Relaxed structures: Sc6ZnS2

The Zn and S atoms of Sc6ZnS2 were arranged in different patterns on the sites that they share. All patterns used one cell of 18 atoms with 6 of these sites, and the atoms and the lattice relaxed.

Sc6ZnS2 (P-62m), P-62m order with 0% unlike pairs, relaxed in r2SCAN (VASP):
{"group": "P-62m", "cell": {"a": 7.319, "c": 3.709}, "sites": [["S", "2d", "1/3", "2/3", 0.5], ["Sc", "3f", 0, 0.5969, 0], ["Sc", "3g", 0, 0.2668, 0.5], ["Zn", "1a", 0, 0, 0]]}

Sc6ZnS2 (P-62m), P-62m order with 0% unlike pairs, relaxed in PBEsol (VASP):
{"group": "P-62m", "cell": {"a": 7.254, "c": 3.629}, "sites": [["S", "2d", "1/3", "2/3", 0.5], ["Sc", "3f", 0, 0.5943, 0], ["Sc", "3g", 0, 0.2676, 0.5], ["Zn", "1a", 0, 0, 0]]}

Sc6ZnS2 (P-62c), relaxed in PBEsol (VASP):
{"group": "P-62c", "cell": {"a": 7.202, "c": 7.357}, "sites": [["S", "2a", 0, 0, 0], ["S", "2c", "1/3", "2/3", 0.25], ["Sc", "6g", 0, 0.5998, 0], ["Sc", "6h", 0.0048, 0.2605, 0.25], ["Zn", "2d", "1/3", "2/3", 0.75]]}

Sc6ZnS2 (P-62m), P-62m order with 67% unlike pairs, relaxed in r2SCAN (VASP):
{"group": "P-62m", "cell": {"a": 7.258, "c": 7.506}, "sites": [["S", "2c", "1/3", "2/3", 0], ["S", "2e", 0, 0, 0.2561], ["Sc", "3f", 0, 0.2489, 0], ["Sc", "3g", 0, 0.2645, 0.5], ["Sc", "6i", 0, 0.598, 0.2352], ["Zn", "2d", "1/3", "2/3", 0.5]]}

Sc6ZnS2 (P-62m), P-62m order with 67% unlike pairs, relaxed in PBEsol (VASP):
{"group": "P-62m", "cell": {"a": 7.156, "c": 7.427}, "sites": [["S", "2c", "1/3", "2/3", 0], ["S", "2e", 0, 0, 0.2541], ["Sc", "3f", 0, 0.2502, 0], ["Sc", "3g", 0, 0.2629, 0.5], ["Sc", "6i", 0, 0.5966, 0.2338], ["Zn", "2d", "1/3", "2/3", 0.5]]}

Sc6ZnS2 (P-6), relaxed in r2SCAN (VASP):
{"group": "P-6", "cell": {"a": 7.404, "c": 3.607}, "sites": [["S", "1d", "1/3", "2/3", 0.5], ["S", "1e", "2/3", "1/3", 0], ["Sc", "3j", 0.0761, 0.7197, 0], ["Sc", "3k", 0.4062, 0.0755, 0.5], ["Zn", "1b", 0, 0, 0.5]]}

Sc6ZnS2 (P-6), relaxed in PBEsol (VASP):
{"group": "P-6", "cell": {"a": 7.314, "c": 3.562}, "sites": [["S", "1a", 0, 0, 0], ["S", "1f", "2/3", "1/3", 0.5], ["Sc", "3j", 0.4103, 0.3869, 0], ["Sc", "3k", 0.0033, 0.2611, 0.5], ["Zn", "1d", "1/3", "2/3", 0.5]]}
